Trigonal Hf2Sn3Se10 from first principles

This crystal was modelled from Hf2Sn3S10 (P-3m1; itself made from SnS2 by substitution) by replacing S by Se.

How was it computed?
We optimised the atoms and lattice with plane-wave r2SCAN+D3(BJ) in VASP, keeping the symmetry. We then ran the hybrid HSE06+D3(BJ) (VASP) on the result. For comparison we relaxed it with rev-vdW-DF2 (VASP).

Computing times, on virtual CPUs of a shared Intel Xeon server
Method | k-points | One run
r2SCAN+D3(BJ) (VASP) | 7×7×1 | not given
r2SCAN+D3(BJ) (GPAW) | 7×7×1 | 30 min on 6 CPUs
rev-vdW-DF2 (VASP) | 7×7×1 | not given
MS-B86bl (VASP) | 7×7×1 | not given
revTPSS (VASP) | 7×7×1 | not given
HSE06+D3(BJ) (VASP) | 4×4×1 | not given
M08-SO (VASP) | 4×4×1 | not given
One run is the wall time to compute the 15-atom cell from scratch, at fixed geometry with those k-points, plus any analysis of its bands, orbitals and charges, which differs between methods.

Where are the atoms?
{"space_group": "P-3m1 (No. 164)", "abc_angstrom": [3.793, 3.793, 31.13], "angles": [90, 90, 120], "sites": [["Se", "2d", 0.6667, 0.3333, 0.1505], ["Se", "2d", 0.3333, 0.6667, 0.0509], ["Se", "2d", 0.3333, 0.6667, 0.249], ["Se", "2d", 0.6667, 0.3333, 0.3486], ["Se", "2d", 0.3333, 0.6667, 0.4504], ["Sn", "1a", 0, 0, 0], ["Sn", "2c", 0, 0, 0.3994], ["Hf", "2c", 0, 0, 0.1997]]}

What does the calculation predict?
Property | r2SCAN+D3(BJ) | HSE06+D3(BJ) | rev-vdW-DF2
Band gap (eV) | 0.79 | 1.17 | 0.32
Formation energy (eV/atom) | −0.887 | n/a | −0.736
Volume per atom (Å³) | 25.85 | n/a | 25.84
Harmonic-mean electron mass (m_e) | 0.398 | n/a | 0.376
Harmonic-mean hole mass (m_e) | 0.31 | n/a | 0.56

In r2SCAN+D3(BJ) the gap is indirect; the valence edge is mainly Se p; the conduction edge is mainly Se p, Sn s and Hf d. M08-SO typically makes a semiconductor's gap 1.7 eV too wide. The hybrid M08-SO in the program VASP disagrees on the band gap, giving 2.96 eV.